Computed properties of CsScMnBr6 (P312)

The starting structure is a calculated one from the Alexandria database (agm005085351).

Method
We optimised the atoms and lattice with plane-wave HSE06 in our DFT code, keeping the symmetry. For comparison we relaxed it with the machine-learned potential MACE-MPA-0 and PBEsol (our DFT code).

Computing times, on virtual CPUs of a shared AMD EPYC server
Method | k-points | One run
HSE06 (our DFT code) | 4×4×3 | 97 s on 4 CPUs
HSE06 (VASP) | 2×2×2 | not given
PBEsol (our DFT code) | 4×4×3 | 42 s on 1 CPU
r2SCAN (our DFT code) | 4×4×3 | 85 s on 1 CPU
MS0 (VASP) | 4×4×3 | not given
rSCAN (Quantum ESPRESSO) | 4×4×3 | not given
r2SCAN0 (VASP) | 2×2×2 | not given
MACE-MPA-0 | n/a | under 1 s on 1 CPU
PBEsol+DMFT (w2dynamics) | 6×6×4 | not given
One run is the wall time to compute the 9-atom cell from scratch, at fixed geometry with those k-points, plus any analysis of its bands, orbitals and charges, which differs between methods. Semilocal runs correct the energies, forces and stresses of HSE06 (VASP) for a coarse k-mesh, and a single run's time leaves them out. DMFT's k-points and times are for primitive cells, which can have fewer atoms, and one run covers its bands and all the iterations of its loop.

HSE06 often misses the gap of magnetic compounds like this one. The formation energy's elemental references include the Br2 molecule and antiferromagnetic fcc Mn. Bulk CsScMnBr6 was computed with parallel spins. At its relaxed geometry under PBEsol, the lower of two antiparallel starts ends within 15 meV per magnetic atom, so the true order is left open.

Structure
The crystal is trigonal (P312). Its primitive cell in extended XYZ format, in Å:
9
Lattice="6.9735 0 0 -3.4868 6.0393 0 0 0 8.2152" pbc="T T T"
Sc 3.487 2.013 4.108
Mn 0 4.026 4.108
Br 2.604 0.029 5.642
Br 5.646 2.24 5.642
Br 2.21 3.77 5.642
Br 4.763 3.77 2.573
Br 4.37 0.029 2.573
Br 1.327 2.24 2.573
Cs 0 0 0

Cs has 6 Br at 3.66 Å; Sc has 6 Br at 2.66 Å; Mn has 6 Br at 2.70 Å.

Properties
Property | HSE06 | MACE-MPA-0 | PBEsol
Formation energy (eV/atom) | −1.815 | −1.638 | −1.571
Bulk modulus (GPa) | n/a | 15 | 15
Shear modulus (GPa) | n/a | 6 | 6

Stability
At 0 K, PBEsol finds no imaginary vibration at the zone centre.